Relaxed structures: PtTe

Films of PtTe with (10-11) faces were cut to different thicknesses. Each has the bulk's composition, and bare surfaces. The in-plane lattice was held at the bulk's, and all atoms relaxed.

The (10-11) surface of PtTe (R-3m), 6.8 Å film, relaxed in PBEsol (VASP):
8
Lattice="3.9572 0 0 -1.9786 6.7322 0 0 0 19.0845" pbc="T T F"
Te 0 2.272 7.091
Te 0 5.185 8.079
Pt 0 0.078 8.387
Pt 1.979 2.016 8.876
Pt 0 3.522 10.209
Pt 1.979 5.46 10.698
Te 1.979 0.353 11.005
Te 1.979 3.266 11.994

The (10-11) surface of PtTe (R-3m), 10.1 Å film, relaxed in PBEsol (VASP):
12
Lattice="3.9572 0 0 -1.9786 6.7322 0 0 0 22.467" pbc="T T F"
Te 0 0.182 5.936
Pt 1.979 0.499 7.526
Pt 1.979 5.634 8.369
Te 0 4.183 9.177
Te 1.979 1.361 9.94
Pt 1.979 6.656 10.854
Pt 0 5.017 11.613
Te 1.979 3.579 12.527
Te 0 0.758 13.29
Pt 0 6.039 14.098
Pt 1.979 4.442 14.941
Te 0 4.759 16.531

The (10-11) surface of PtTe (R-3m), 13.5 Å film, relaxed in PBEsol (VASP):
16
Lattice="3.9572 0 0 -1.9786 6.7322 0 0 0 25.8496" pbc="T T F"
Te 1.979 6.654 5.929
Pt 1.979 0.405 7.498
Pt 1.979 5.559 8.399
Te 0 4.105 9.205
Te 1.979 1.319 9.885
Pt 1.979 6.633 10.851
Pt 0 5.001 11.668
Te 1.979 3.604 12.58
Te 0 0.74 13.269
Pt 0 6.076 14.182
Pt 1.979 4.443 14.999
Te 0 3.025 15.965
Te 1.979 0.239 16.645
Pt 1.979 5.517 17.45
Pt 0 3.939 18.351
Te 1.979 4.422 19.921
